MnCoB2 (P21/m)

This crystal was built from FeCoB2 (P21/m; itself made from FeB by substitution) by replacing Fe by Mn.

Method
We optimised the atoms and lattice with plane-wave PBEsol in VASP, keeping the symmetry. We then ran revTPSS (VASP) on the result. For comparison we relaxed it with the machine-learned potential MACE-MPA-0.

Computing times, on virtual CPUs of a shared server
Method | k-points | One run
PBEsol (VASP) | 9×12×7 | 2.8 min on 12 CPUs
revTPSS (VASP) | 9×12×7 | 13 min on 12 CPUs
MACE-MPA-0 | n/a | under 1 s on 1 CPU
One run is the wall time to compute the 8-atom cell from scratch, at fixed geometry with those k-points, plus any analysis of its bands, orbitals and charges, which differs between methods.

The density of states is a broadened average over interpolated bands, and can be 20% or more from the value at the Fermi level itself. The formation energy's elemental references include antiferromagnetic fcc Mn. Bulk MnCoB2 was computed with parallel spins. At its relaxed geometry under PBEsol, one antiparallel start ends about 55 meV per magnetic atom higher, and no other order was tried.

Structure
The crystal is monoclinic, P21/m (No. 11), with a = 3.970 Å, b = 3.005 Å, c = 5.234 Å, β = 90.7°. Its sites are B 2e (0.116, 3/4, 0.038), 2e (0.621, 1/4, 0.468); Mn 2e (0.377, 1/4, 0.825); Co 2e (0.122, 1/4, 0.321).

Stability
At 0 K, MACE-MPA-0 finds no imaginary vibration in a supercell of 64 atoms.

Properties
Property | Method and value
Formation energy (eV/atom) | PBEsol gives −0.465, MACE-MPA-0 gives −0.433
Spin moment per atom (μB) | PBEsol gives 0.46, revTPSS gives 0.50
Volume per atom (Å³) | PBEsol gives 7.81, MACE-MPA-0 gives 7.83
Bulk modulus (GPa) | MACE-MPA-0 gives 241
Density of states at E_F (states/eV per atom) | PBEsol gives 0.66, revTPSS gives 0.58

It has no band gap in PBEsol, and the states at the Fermi level are mainly Mn d and Co d.

Experiment
The measured saturation moment per atom is 0.4245 μB (Fries, 2017; on samples of about this composition whose sites are disordered; it includes the orbital moment), while PBEsol gives 0.46 μB.